Relaxed structures: HfZr2S6

The amount of Sb in HfZr2S6 was varied, by putting it in place of one Zr atom in cells of 27 and 18 atoms. In each cell the atoms and the lattice relaxed.

Sb substituting for Zr in HfZr2S6 (C2/m), 16.7% Sb, spin-polarized, relaxed in PBE+D3(BJ) (GPAW):
27
Lattice="-2.1085 0 8.2472 -6.53 -5.4565 -0.1094 6.53 -5.4565 0.1094" pbc="T T T"
S -4.803 -5.457 0.182
S 1.742 -7.308 0.288
S 1.742 -3.605 0.288
Zr -2.504 -5.457 1.333
Zr -2.513 -9.081 1.361
Zr -2.513 -1.832 1.361
S -0.242 -9.102 2.528
S -0.256 -5.457 2.527
S -0.242 -1.811 2.528
S -3.327 -7.268 2.958
S -3.327 -3.645 2.958
S 3.216 -5.457 3.07
Hf -1.067 -7.293 4.102
Hf -1.067 -3.62 4.102
Hf 5.462 -5.457 4.24
S -5.319 -5.457 5.167
S 1.196 -7.309 5.274
S 1.196 -3.604 5.274
S -1.857 -9.098 5.717
S -1.871 -5.457 5.686
S -1.857 -1.815 5.717
Zr -6.115 -7.243 6.801
Zr -6.115 -3.67 6.801
Sb 0.417 -5.457 6.903
S -3.84 -7.272 7.973
S -3.84 -3.641 7.973
S 2.709 -5.457 8.117

Sb substituting for Zr in HfZr2S6 (C2/m), 25% Sb, relaxed in PBE+D3(BJ) (GPAW):
18
Lattice="-6.5414 1.8213 -0.1209 0.003 7.2959 0.0007 2.0962 -3.6479 -8.2512" pbc="T T T"
S -2.7 -1.803 -8.077
S -2.694 1.8 -8.078
Zr -0.395 -1.814 -6.902
Zr -0.397 1.81 -6.899
S -4.691 -0.002 -5.837
S -4.683 3.641 -5.847
S -1.226 0.002 -5.292
S -1.22 3.647 -5.3
Hf 1.019 0.016 -4.14
Hf 1.022 3.633 -4.137
S -3.242 1.848 -3.091
S -3.235 5.444 -3.093
S 0.232 5.472 -2.561
S 0.246 1.826 -2.532
Zr -4.017 3.646 -1.451
Sb -4.014 7.295 -1.461
S -1.733 3.646 -0.279
S -1.711 7.294 -0.244
